Relaxed structures: BaSi2

In BaSi2, one Si atom in 16 (site 3 of 3) was replaced by Se or Tl. All runs used one cell of 24 atoms, in which the atoms and the lattice relaxed.

BaSi2 (Pnma), relaxed in HSE06 (our DFT code):
{"group": "Pnma", "cell": {"a": 9.025, "b": 6.724, "c": 11.545}, "sites": [["Ba", "4c", 0.014, 0.25, 0.1912], ["Ba", "4c", 0.1561, 0.75, 0.4045], ["Si", "4c", 0.0869, 0.75, 0.0901], ["Si", "4c", 0.1974, 0.25, 0.4662], ["Si", "8d", 0.1938, 0.0722, 0.6451]]}

BaSi2 (Pnma), relaxed in r2SCAN-L (VASP):
{"group": "Pnma", "cell": {"a": 8.988, "b": 6.72, "c": 11.533}, "sites": [["Ba", "4c", 0.0138, 0.25, 0.1923], ["Ba", "4c", 0.1572, 0.75, 0.4048], ["Si", "4c", 0.0855, 0.75, 0.0898], ["Si", "4c", 0.1981, 0.25, 0.466], ["Si", "8d", 0.1946, 0.0724, 0.6448]]}

Se substituting for Si (site 3 of 3) in BaSi2 (Pnma), 1 in 16, relaxed in HSE06 (our DFT code):
24
Lattice="0.1331 -6.8474 0.1767 -9.0208 0.1727 -0.0873 -0.1142 0.2994 -11.6017" pbc="T T T"
Si -6.334 -1.211 -11.249
Si -1.197 -4.894 -10.523
Ba -6.138 -4.731 -10.462
Si -2.988 -3.406 -10.053
Se -2.385 0.098 -9.621
Ba -9.06 -1.702 -9.353
Ba -4.646 -1.404 -7.971
Si -7.206 -6.102 -7.428
Si -7.202 -3.698 -7.382
Ba -1.332 -5.077 -6.772
Si -5.213 -4.894 -6.842
Si -1.75 -1.673 -6.133
Si -7.134 -4.918 -5.353
Si -3.722 -1.562 -4.74
Ba -7.63 -1.439 -4.691
Si -1.756 -0.309 -4.167
Si -1.756 -2.696 -3.967
Ba -4.328 -4.9 -3.518
Ba -8.875 -4.78 -2.169
Si -6.266 -2.654 -1.728
Si -6.22 -0.271 -1.711
Ba -3.005 -1.249 -1.087
Si -8.217 -1.382 -1.015
Si -2.815 -4.629 -0.478

Se substituting for Si (site 3 of 3) in BaSi2 (Pnma), 1 in 16, relaxed in PBEsol (GPAW):
24
Lattice="0.1061 -6.7322 0.163 -8.8746 0.1374 -0.0735 -0.0952 0.2746 -11.4724" pbc="T T T"
Si -6.187 -1.243 -11.089
Si -1.141 -4.874 -10.415
Ba -6.006 -4.693 -10.33
Si -2.926 -3.373 -9.902
Se -2.46 0.075 -9.506
Ba -0.057 -1.826 -9.194
Ba -4.603 -1.449 -7.838
Si -7.14 -6.065 -7.352
Si -7.152 -3.652 -7.308
Si -5.134 -4.841 -6.788
Ba -1.376 -4.982 -6.717
Si -1.707 -1.646 -6.091
Si -7.065 -4.869 -5.265
Si -3.683 -1.549 -4.651
Ba -7.472 -1.456 -4.632
Si -1.696 -0.289 -4.107
Si -1.69 -2.69 -3.915
Ba -4.252 -4.845 -3.505
Ba -8.708 -4.743 -2.131
Si -6.113 -2.664 -1.711
Si -6.092 -0.266 -1.694
Ba -2.936 -1.235 -1.09
Si -8.099 -1.394 -1.021
Si -2.776 -4.539 -0.505

Se substituting for Si (site 3 of 3) in BaSi2 (Pnma), 1 in 16, relaxed in r2SCAN (our DFT code):
24
Lattice="0.1328 -6.8787 0.1756 -9.0343 0.1729 -0.0843 -0.1102 0.2978 -11.6495" pbc="T T T"
Si -6.341 -1.218 -11.293
Si -1.193 -4.92 -10.566
Ba -6.141 -4.751 -10.508
Si -2.977 -3.424 -10.096
Se -2.385 0.098 -9.663
Ba -9.068 -1.706 -9.378
Ba -4.652 -1.418 -8.011
Si -7.211 -6.126 -7.453
Si -7.206 -3.724 -7.411
Si -5.216 -4.922 -6.87
Ba -1.352 -5.096 -6.809
Si -1.757 -1.678 -6.155
Si -7.137 -4.939 -5.38
Si -3.729 -1.572 -4.764
Ba -7.626 -1.447 -4.713
Si -1.764 -0.32 -4.186
Si -1.762 -2.706 -3.995
Ba -4.336 -4.924 -3.523
Ba -8.888 -4.807 -2.185
Si -6.282 -2.661 -1.723
Si -6.241 -0.279 -1.707
Ba -3.003 -1.261 -1.086
Si -8.231 -1.394 -1.005
Si -2.809 -4.648 -0.477

Se substituting for Si (site 3 of 3) in BaSi2 (Pnma), 1 in 16, relaxed in r2SCAN-L (VASP):
24
Lattice="0.1236 -6.8466 0.1734 -8.965 0.1614 -0.0794 -0.1031 0.294 -11.5972" pbc="T T T"
Si -6.289 -1.224 -11.237
Si -1.155 -4.887 -10.523
Ba -6.08 -4.744 -10.454
Si -2.948 -3.409 -10.053
Se -2.372 0.108 -9.618
Ba -8.992 -1.703 -9.323
Ba -4.618 -1.423 -7.976
Si -7.159 -6.111 -7.417
Si -7.149 -3.713 -7.373
Ba -1.349 -5.072 -6.769
Si -5.167 -4.914 -6.826
Si -1.746 -1.67 -6.135
Si -7.093 -4.929 -5.346
Si -3.714 -1.563 -4.743
Ba -7.565 -1.454 -4.691
Si -1.752 -0.318 -4.165
Si -1.751 -2.704 -3.981
Ba -4.309 -4.908 -3.499
Ba -8.823 -4.798 -2.18
Si -6.237 -2.665 -1.713
Si -6.201 -0.285 -1.704
Ba -2.981 -1.263 -1.084
Si -8.185 -1.403 -1
Si -2.788 -4.634 -0.479

Tl substituting for Si (site 3 of 3) in BaSi2 (Pnma), 1 in 16, spin-polarized, relaxed in HSE06 (our DFT code):
24
Lattice="-0.048 -6.795 0.0424 -9.0778 -0.0633 -0.0615 -0.08 0.0731 -11.5881" pbc="T T T"
Si -6.42 -1.638 -11.269
Ba -6.221 -5.042 -10.564
Si -0.918 -4.918 -10.466
Si -2.812 -3.58 -10.044
Tl -3.054 -6.494 -9.702
Ba -0.109 -1.685 -9.322
Ba -4.784 -1.863 -7.938
Si -7.361 -6.375 -7.46
Si -7.357 -3.987 -7.497
Si -5.353 -5.192 -6.924
Ba -1.392 -5.062 -6.8
Si -1.819 -1.68 -6.208
Si -7.275 -5.141 -5.414
Si -3.759 -1.688 -4.771
Ba -7.708 -1.737 -4.69
Si -1.775 -2.875 -4.129
Si -1.782 -0.482 -4.142
Ba -4.455 -5.079 -3.571
Ba -9.066 -5.103 -2.199
Si -6.352 -2.91 -1.742
Si -6.346 -0.513 -1.747
Ba -3.185 -1.667 -1.236
Si -8.322 -1.709 -1.08
Si -2.842 -5.003 -0.371

Tl substituting for Si (site 3 of 3) in BaSi2 (Pnma), 1 in 16, spin-polarized, relaxed in PBEsol (GPAW) (doubtful):
24
Lattice="-0.0455 -6.7267 0.0367 -8.8907 -0.0606 -0.0472 -0.0613 0.0636 -11.3952" pbc="T T T"
Si -6.218 -1.616 -11.034
Ba -6.093 -4.989 -10.392
Si -0.853 -4.877 -10.285
Si -2.8 -3.587 -9.812
Tl -3.003 -6.453 -9.513
Ba -0.119 -1.681 -9.179
Ba -4.7 -1.846 -7.791
Si -7.234 -6.333 -7.361
Si -7.226 -3.933 -7.385
Si -5.195 -5.153 -6.847
Ba -1.431 -5.004 -6.709
Si -1.761 -1.65 -6.137
Si -7.171 -5.101 -5.3
Si -3.705 -1.663 -4.656
Ba -7.502 -1.723 -4.625
Si -1.703 -0.454 -4.054
Si -1.699 -2.861 -4.047
Ba -4.343 -5.024 -3.524
Ba -8.849 -5.054 -2.156
Si -6.168 -2.896 -1.709
Si -6.168 -0.485 -1.724
Ba -3.05 -1.646 -1.179
Si -8.161 -1.694 -1.064
Si -2.818 -4.958 -0.386

Tl substituting for Si (site 3 of 3) in BaSi2 (Pnma), 1 in 16, spin-polarized, relaxed in r2SCAN (our DFT code):
24
Lattice="-0.0462 -6.8243 0.0413 -9.0857 -0.0612 -0.0601 -0.0779 0.0712 -11.6393" pbc="T T T"
Si -6.432 -1.646 -11.318
Ba -6.219 -5.066 -10.606
Si -0.909 -4.944 -10.519
Si -2.806 -3.613 -10.089
Tl -3.042 -6.524 -9.758
Ba -0.111 -1.692 -9.353
Ba -4.781 -1.86 -7.989
Si -7.359 -6.39 -7.49
Si -7.356 -4.002 -7.522
Si -5.352 -5.204 -6.947
Ba -1.415 -5.085 -6.839
Si -1.825 -1.689 -6.231
Si -7.276 -5.162 -5.442
Si -3.766 -1.698 -4.797
Ba -7.7 -1.742 -4.715
Si -1.782 -2.882 -4.154
Si -1.791 -0.49 -4.168
Ba -4.46 -5.101 -3.574
Ba -9.07 -5.125 -2.22
Si -6.366 -2.916 -1.739
Si -6.358 -0.52 -1.743
Ba -3.174 -1.677 -1.232
Si -8.334 -1.713 -1.078
Si -2.834 -5.031 -0.372
